Computed properties of Cs3KAg2Sb2 (Pm)

This crystal was built from K2AgBi (C2221) by replacing 75% of the K by Cs in an ordered pattern, then replacing Bi by Sb.

Method
VASP relaxed the cell in PBE, with PBE PAW potentials (K_sv, Ag, Sb, Cs_sv), a 450 eV cutoff, Gaussian smearing of 0.02 eV. That geometry also served for the hybrid HSE06@PBE (GPAW) and mBJ (VASP). A copy was also relaxed with the machine-learned potential PET-OMat-S.

Computing times, on virtual CPUs of a shared server
Method | k-points | One run
PBE (VASP) | 4×4×4 | not given
mBJ (VASP) | 4×4×4 | not given
HSE06@PBE (GPAW) | 2×2×2 | 89 s on 4 CPUs
PET-OMat-S | n/a | under 1 s on 1 CPU
One run is the wall time to compute the 8-atom cell from scratch, at fixed geometry with those k-points, plus any analysis of its bands, orbitals and charges, which differs between methods.

Structure
{"space_group": "Pm (No. 6)", "abc_angstrom": [6.933, 6.798, 7.428], "angles": [90, 106.88, 90], "sites": [["Cs", "1b", 0.0388, 0.5, 0.6746], ["Cs", "1a", 0.9687, 0, 0.3308], ["Cs", "1b", 0.6846, 0.5, 0.0015], ["K", "1a", 0.3157, 0, 0.0081], ["Ag", "2c", 0.5037, 0.2532, 0.4941], ["Sb", "1b", 0.2602, 0.5, 0.2391], ["Sb", "1a", 0.7247, 0, 0.7578]]}

Properties
Band gap (eV): PBE gives 1.08, HSE06@PBE gives 1.63, mBJ gives 1.79
Formation energy (eV/atom): PBE gives −0.396, PET-OMat-S gives −0.396
Volume per atom (Å³): PBE gives 41.88, PET-OMat-S gives 42.02
Bulk modulus (GPa): PBE gives 14, PET-OMat-S gives 13
Harmonic-mean electron mass (m_e): PBE gives 0.275
Harmonic-mean hole mass (m_e): PBE gives 1.85, mBJ gives 2.45
Shear modulus (GPa): PBE gives 5, PET-OMat-S gives 5
Debye temperature from elasticity (K): PBE gives 107, PET-OMat-S gives 106

In PBE the gap is direct; the valence edge is mainly Sb p and Ag d.

Stability
At 0 K, PBE finds no imaginary vibration at the zone centre.